Crystal record: SnPt2STe2Se3 (Cm)

SnPt2STe2Se3 was modelled from SnPt2SSe5 (Cm; itself made from PtSe2 by substitution) by replacing 40% of the Se by Te in an ordered pattern.

How was it computed?
r2SCAN+D3(BJ): meta-GGA DFT (our DFT code), gave the structure
HSE06+D3(BJ): hybrid DFT (our DFT code), at the r2SCAN+D3(BJ) geometry
rVV10: plane-wave DFT (our DFT code), relaxed for itself
HSE03: hybrid DFT (our DFT code), at the r2SCAN+D3(BJ) geometry

Computing times, on virtual CPUs of a shared AMD EPYC server
Method | k-points | One run
r2SCAN+D3(BJ) (our DFT code) | 8×6×8 | 2.4 min on 2 CPUs
r2SCAN+D3(BJ) (VASP) | 8×6×8 | not given
rVV10 (our DFT code) | 8×6×8 | 2.9 min on 1 CPU
MS1 (VASP) | 8×6×8 | not given
HSE06+D3(BJ) (our DFT code) | 8×6×8 | 80 s on 16 CPUs
HSE03 (our DFT code) | 8×6×8 | 73 s on 16 CPUs
One run is the wall time to compute the 9-atom cell from scratch, at fixed geometry with those k-points, plus any analysis of its bands, orbitals and charges, which differs between methods.

Spin-orbit coupling is left out of the properties listed below, though the crystal holds Pt and Te. The formation energy's elemental references include the S8 molecule. HSE03 is the screened hybrid HSE with about the range that was first printed for it, which is shorter than HSE06's. The density of states is a broadened average over interpolated bands, and can be 20% or more from the value at the Fermi level itself.

Where are the atoms?
data_SnPt2STe2Se3
_symmetry_space_group_name_H-M 'Cm'
_symmetry_Int_Tables_number 8
_cell_length_a 19.802
_cell_length_b 3.826
_cell_length_c 5.874
_cell_angle_alpha 90
_cell_angle_beta 90.46
_cell_angle_gamma 90
loop_
_atom_site_label
_atom_site_fract_x
_atom_site_fract_y
_atom_site_fract_z
S1 0.2229 0 0.7988
Se1 0.4352 0 0.2381
Te1 0.8758 0 0.7328
Se2 0.7777 0 0.2294
Te2 0.1221 0 0.2609
Se3 0.5666 0 0.7485
Sn1 0.0001 0 0.991
Pt1 0.3286 0 0.0002
Pt2 0.6711 0 0.0003

What does the calculation predict?
Property | Method and value
Band gap (eV) | r2SCAN+D3(BJ) gives 0.24, HSE06+D3(BJ) gives 0.52, rVV10 gives 0.00, HSE03 gives 0.39
Formation energy (eV/atom) | r2SCAN+D3(BJ) gives −0.402, rVV10 gives −0.321
Volume per atom (Å³) | r2SCAN+D3(BJ) gives 24.72, rVV10 gives 24.91
Density of states within 0.4 eV of E_F (states/eV per atom) | rVV10 gives 0.26